Relaxed structures: HfSnS4

In HfSnS4, one S atom in 16 (site 4 of 4) was replaced by Cl or Sb. All runs used one cell of 24 atoms, in which the atoms and the lattice relaxed.

Cl substituting for S (site 4 of 4) in HfSnS4 (P21), 1 in 16, relaxed in PBEsol (VASP):
24
Lattice="5.2884 0.0951 6.6889 -6.1668 6.1634 -0.0885 -6.266 -6.2683 -0.1787" pbc="T T T"
Sn -7.987 3.12 0.033
Sn -7.873 -3.001 0.28
S -5.595 -4.159 0.596
S -5.652 2.092 0.619
S -3.578 -1.495 1.437
S -3.572 4.763 1.483
S -9.052 1.603 1.878
S -2.909 1.573 1.94
S -6.895 -1.975 2.453
Cl -0.625 -1.868 2.556
Hf -4.874 -3.446 2.958
Hf -4.81 2.738 2.971
Hf -8.53 -0.342 3.343
Hf -2.348 -0.277 3.487
S -6.476 1.137 3.848
S -0.281 1.166 3.969
S -4.216 -1.585 4.502
S 2.034 -1.606 4.671
S -3.606 -4.641 4.995
S -3.578 1.495 4.979
S -1.451 -1.056 5.734
S -1.484 5.247 5.879
Sn -5.53 0.086 6.034
Sn 0.721 0.207 6.151

Sb substituting for S (site 4 of 4) in HfSnS4 (P21), 1 in 16, relaxed in PBEsol (VASP):
24
Lattice="5.0093 -0.2018 6.8991 -6.7204 6.962 0.3249 -5.7803 -6.0051 -0.0316" pbc="T T T"
Sn -8.595 3.748 0.517
Sn -7.617 -2.486 0.787
S -6.294 2.57 0.972
S -5.405 -3.684 1.073
S -3.861 4.877 1.752
S -3.318 1.44 2.103
Sb 0.533 -0.268 2.342
S -3.164 -5.012 2.605
S -2.564 -1.787 2.647
S -6.742 -1.493 2.956
Hf -5.013 3.027 3.082
Hf -4.614 -2.885 3.453
Hf -8.589 -0.039 3.867
S -0.498 1.213 4.16
S -7.028 1.953 4.185
Hf -2.795 0.029 4.271
S -5.232 5.125 4.516
S -3.665 2.248 5.07
S -4.763 -1.035 5.154
S -3.475 -3.934 5.637
S -1.538 -1.017 6.149
Sn -6.003 1.018 6.304
S -2.51 5.647 6.284
Sn 0.354 0.761 6.716
